Relaxed structures: Cd3ZnSeS3

In Cd3ZnSeS3, one S atom in 12 (next to 3 Cd and 1 Zn) was replaced by N, P or As. All runs used one cell of 32 atoms, in which the atoms and the lattice relaxed.

N substituting for S (next to 3 Cd and 1 Zn) in Cd3ZnSeS3 (Pmm2), 1 in 12, relaxed in PBE:
32
Lattice="0 8.1663 5.8493 0 -8.1698 5.8543 8.2275 -0.0017 5.8518" pbc="T T T"
Zn 2.057 0.028 2.82
Se 0.007 -0.064 4.228
Se 4.107 -0.064 4.228
S 0.049 4.094 4.395
S 0.02 -4.036 4.49
Cd 0.025 -6.161 5.884
Cd 0.019 2.018 5.861
Cd 4.094 2.018 5.861
Cd 0.284 -2.012 6.097
Cd 3.83 -2.012 6.097
S 2.057 -6.138 7.423
S 6.112 -1.969 7.362
N 2.057 -1.935 7.391
S 2.057 1.883 7.392
S 6.168 1.962 7.382
S 2.057 6.202 7.376
Zn 2.057 -0.297 8.452
Cd 2.057 -3.764 8.628
Zn 6.165 -0.02 8.676
Cd 6.185 -4.067 8.847
Cd 2.057 4.04 8.812
Cd 6.156 4.101 8.844
Se 0.043 -0.018 10.008
Se 4.071 -0.018 10.008
S 4.064 -4.076 10.249
S 4.094 4.13 10.34
Cd 4.147 -2.022 11.738
Cd 4.089 2.006 11.733
Cd 8.194 6.146 11.736
S 6.229 -1.97 13.214
S 6.173 1.961 13.234
Zn 6.176 -0.022 14.527

P substituting for S (next to 3 Cd and 1 Zn) in Cd3ZnSeS3 (Pmm2), 1 in 12, relaxed in PBE:
32
Lattice="0 8.282 5.8944 0 -8.2841 5.8973 8.3016 -0.001 5.8959" pbc="T T T"
Zn 2.075 -0.007 2.836
Se 4.156 -0.016 4.229
S 0.005 4.123 4.481
Cd 0.006 -6.231 5.942
Cd 0.005 2.028 5.934
Cd 4.146 2.028 5.934
Cd 0.006 6.231 5.913
Cd 0.045 -2.056 5.973
Cd 4.106 -2.056 5.973
S 6.24 -1.992 7.434
S 2.075 2.023 7.45
S 6.226 1.986 7.442
S 2.075 6.293 7.434
S 2.075 -6.307 7.451
P 2.075 -1.976 7.456
Zn 2.075 0.001 8.686
Zn 6.222 -0.008 8.724
Cd 2.075 -4.091 8.832
Cd 6.213 -4.139 8.88
Cd 6.239 4.144 8.879
Cd 2.075 4.162 8.897
Se 4.154 0.008 10.127
Se 8.297 -0.017 10.125
S 4.146 -4.161 10.378
S 8.289 -4.143 10.371
S 4.164 4.14 10.369
Cd 4.145 -2.053 11.81
Cd 4.145 2.051 11.836
S 6.212 -1.993 13.33
S 6.226 1.985 13.338
Zn 6.23 -0.009 14.62
Se 8.298 0.007 16.023

As substituting for S (next to 3 Cd and 1 Zn) in Cd3ZnSeS3 (Pmm2), 1 in 12, relaxed in PBE:
32
Lattice="0 8.3096 5.9067 0 -8.3111 5.9088 8.3202 -0.0007 5.9078" pbc="T T T"
Zn 2.08 -0.016 2.839
Se 4.166 -0.003 4.231
Cd 4.182 -2.065 5.939
Cd 0.015 6.25 5.924
Cd 0 -6.251 5.956
Cd -0.001 2.033 5.952
Cd 4.161 2.033 5.952
S 2.08 6.315 7.45
S 2.08 -6.349 7.456
As 2.08 -1.983 7.477
S 6.27 -1.998 7.455
S 6.241 1.992 7.458
S 2.08 2.058 7.461
Zn 6.239 -0.004 8.738
Zn 2.08 0.083 8.75
Cd 2.08 -4.179 8.887
Cd 6.224 -4.157 8.892
Cd 2.08 4.191 8.918
Cd 6.257 4.154 8.891
Se 8.314 -0.004 10.139
Se 4.173 0.011 10.155
S 4.167 -4.179 10.41
S 8.302 -4.17 10.381
S 4.178 4.141 10.38
S 8.314 4.131 10.409
Cd 4.146 -2.061 11.833
Cd 8.298 -2.066 11.846
Cd 4.16 2.058 11.863
S 6.21 -1.999 13.363
S 6.239 1.991 13.366
Zn 6.242 -0.004 14.646
Se 8.307 0.01 16.062
